Crystal record: HfSn3Te8 (P2/m)

HfSn3Te8 was built from HfSn3Se8 (P2/m; itself made from SnSe2 by substitution) by replacing Se by Te.

Method
Structure relaxed by PBE+D3(BJ) in the program VASP.

Computing times, on virtual CPUs of a shared server
Method | k-points | One run
PBE+D3(BJ) (VASP) | 5×8×3 | 3.2 min on 4 CPUs
One run is the wall time to compute the 12-atom cell from scratch, at fixed geometry with those k-points, plus any analysis of its bands, orbitals and charges, which differs between methods.

The density of states is a broadened average over interpolated bands, and can be 20% or more from the value at the Fermi level itself.

Properties
Formation energy (eV/atom): PBE+D3(BJ) gives −0.274
Volume per atom (Å³): PBE+D3(BJ) gives 30.29
Density of states within 0.4 eV of E_F (states/eV per atom): PBE+D3(BJ) gives 0.54

It has no band gap in PBE+D3(BJ), and the states at the Fermi level are mainly Te p.

Structure
data_HfSn3Te8
_symmetry_space_group_name_H-M 'P2/m'
_symmetry_Int_Tables_number 10
_cell_length_a 7.328
_cell_length_b 4.032
_cell_length_c 12.301
_cell_angle_alpha 90
_cell_angle_beta 91.11
_cell_angle_gamma 90
loop_
_atom_site_label
_atom_site_fract_x
_atom_site_fract_y
_atom_site_fract_z
Te1 0.1517 0.5 0.3616
Te2 0.3331 0 0.1437
Te3 0.8318 0.5 0.1467
Te4 0.3145 0 0.6432
Sn1 0 0 0
Sn2 0.5 0.5 0
Sn3 0.5 0.5 0.5
Hf1 0 0 0.5